Relaxed structures: NaPtPS4

In NaPtPS4, a fraction x of the S atoms was replaced by O. Every composition used one cell of 14 atoms with 8 of these sites, and the atoms and the lattice relaxed.

NaPtPS4 (I4/mcm), relaxed in WC (SIESTA):
{"group": "I4/mcm", "cell": {"a": 7.114, "c": 12.447}, "sites": [["Na", "4a", 0, 0, 0.25], ["P", "4b", 0, 0.5, 0.25], ["Pt", "4d", 0, 0.5, 0], ["S", "16l", 0.1554, 0.3446, 0.3607]]}

Na2Pt2P2S7O (Cm), relaxed in PBEsol (our DFT code):
{"group": "Cm", "cell": {"a": 10.213, "b": 10.142, "c": 7.759, "beta": 128.59}, "sites": [["Na", "4b", 0.4915, 0.2463, 0.4913], ["O", "2a", 0.0435, 0.5, 0.3088], ["P", "2a", 0.2382, 0.5, 0.484], ["P", "2a", 0.247, 0, 0.5032], ["Pt", "2a", 0.016, 0.5, 0.0129], ["Pt", "2a", 0.486, 0.5, 0.9917], ["S", "2a", 0.0061, 0.5, 0.7152], ["S", "2a", 0.2262, 0, 0.7518], ["S", "2a", 0.3055, 0.5, 0.2822], ["S", "4b", 0.1355, 0.1518, 0.275], ["S", "4b", 0.3388, 0.3475, 0.7088]]}

Na2Pt2P2S7O (Cm), relaxed in WC (SIESTA):
{"group": "Cm", "cell": {"a": 10.053, "b": 9.901, "c": 7.671, "beta": 127.51}, "sites": [["Na", "4b", 0.4864, 0.2387, 0.4744], ["O", "2a", 0.0423, 0.5, 0.3178], ["P", "2a", 0.2413, 0.5, 0.4891], ["P", "2a", 0.2472, 0, 0.5068], ["Pt", "2a", 0.0134, 0.5, 0.0161], ["Pt", "2a", 0.4886, 0.5, 0.9942], ["S", "2a", 0.0085, 0.5, 0.7175], ["S", "2a", 0.2199, 0, 0.7553], ["S", "2a", 0.3059, 0.5, 0.2777], ["S", "4b", 0.1384, 0.1571, 0.2761], ["S", "4b", 0.3418, 0.3417, 0.7121]]}

NaPtPS2O2 (Ima2), relaxed in PBEsol (our DFT code):
{"group": "Ima2", "cell": {"a": 11.118, "b": 8.311, "c": 6.664}, "sites": [["Na", "4a", 0, 0, 0.2742], ["O", "8c", 0.1065, 0.0571, 0.5953], ["P", "4a", 0, 0, 0.7291], ["Pt", "4b", 0.25, 0.5545, 0.246], ["S", "8c", 0.0907, 0.6661, 0.405]]}

NaPtPS2O2 (Ima2), relaxed in r2SCAN+D3(BJ)-ATM (our DFT code):
{"group": "Ima2", "cell": {"a": 11.189, "b": 8.101, "c": 6.659}, "sites": [["Na", "4a", 0, 0, 0.2753], ["O", "8c", 0.1036, 0.0646, 0.596], ["P", "4a", 0, 0, 0.7272], ["Pt", "4b", 0.25, 0.5489, 0.2456], ["S", "8c", 0.0921, 0.6656, 0.4049]]}

NaPtPS2O2 (Ima2), relaxed in WC (SIESTA):
{"group": "Ima2", "cell": {"a": 11.234, "b": 7.913, "c": 6.615}, "sites": [["Na", "4a", 0, 0, 0.2717], ["O", "8c", 0.1052, 0.0675, 0.5939], ["P", "4a", 0, 0, 0.7299], ["Pt", "4b", 0.25, 0.5509, 0.2426], ["S", "8c", 0.0944, 0.6705, 0.409]]}

Na2Pt2P2SO7 (Cm), unstable to distortion according to a learned potential, relaxed in PBEsol (our DFT code):
{"group": "Cm", "cell": {"a": 9.438, "b": 8.875, "c": 6.87, "beta": 128.63}, "sites": [["Na", "4b", 0.4663, 0.2597, 0.4419], ["O", "2a", 0.0483, 0, 0.3504], ["O", "2a", 0.2857, 0, 0.3078], ["O", "2a", 0.4628, 0.5, 0.6887], ["O", "4b", 0.1734, 0.3643, 0.3078], ["O", "4b", 0.3516, 0.136, 0.6949], ["P", "2a", 0.2518, 0.5, 0.4955], ["P", "2a", 0.2609, 0, 0.5116], ["Pt", "2a", 0.0123, 0.5, 0.0008], ["Pt", "2a", 0.4996, 0.5, 0.0166], ["S", "2a", 0.1958, 0.5, 0.7394]]}

Na2Pt2P2SO7 (Cm), unstable to distortion according to a learned potential, relaxed in WC (SIESTA):
{"group": "Cm", "cell": {"a": 9.217, "b": 8.669, "c": 6.813, "beta": 127.46}, "sites": [["Na", "4b", 0.4691, 0.2591, 0.4413], ["O", "2a", 0.0466, 0, 0.3458], ["O", "2a", 0.2958, 0, 0.3096], ["O", "2a", 0.4644, 0.5, 0.6818], ["O", "4b", 0.1655, 0.36, 0.307], ["O", "4b", 0.3511, 0.1405, 0.695], ["P", "2a", 0.2487, 0.5, 0.4975], ["P", "2a", 0.2632, 0, 0.5111], ["Pt", "2a", 0.0045, 0, 0.0155], ["Pt", "2a", 0.0087, 0.5, 0.0011], ["S", "2a", 0.1967, 0.5, 0.751]]}

NaPtPO4 (I4/mcm), unstable to distortion according to a learned potential, relaxed in PBEsol (our DFT code):
{"group": "I4/mcm", "cell": {"a": 6.255, "c": 10.587}, "sites": [["Na", "4a", 0, 0, 0.25], ["O", "16l", 0.1364, 0.3636, 0.3436], ["P", "4b", 0, 0.5, 0.25], ["Pt", "4d", 0, 0.5, 0]]}

NaPtPO4 (I4/mcm), unstable to distortion according to a learned potential, relaxed in r2SCAN+D3(BJ)-ATM (our DFT code):
{"group": "I4/mcm", "cell": {"a": 6.117, "c": 10.627}, "sites": [["Na", "4a", 0, 0, 0.25], ["O", "16l", 0.1386, 0.3614, 0.3426], ["P", "4b", 0, 0.5, 0.25], ["Pt", "4d", 0, 0.5, 0]]}

NaPtPO4 (I4/mcm), unstable to distortion according to a learned potential, relaxed in WC (SIESTA):
{"group": "I4/mcm", "cell": {"a": 6.126, "c": 10.664}, "sites": [["Na", "4a", 0, 0, 0.25], ["O", "16l", 0.1403, 0.3597, 0.3442], ["P", "4b", 0, 0.5, 0.25], ["Pt", "4d", 0, 0.5, 0]]}
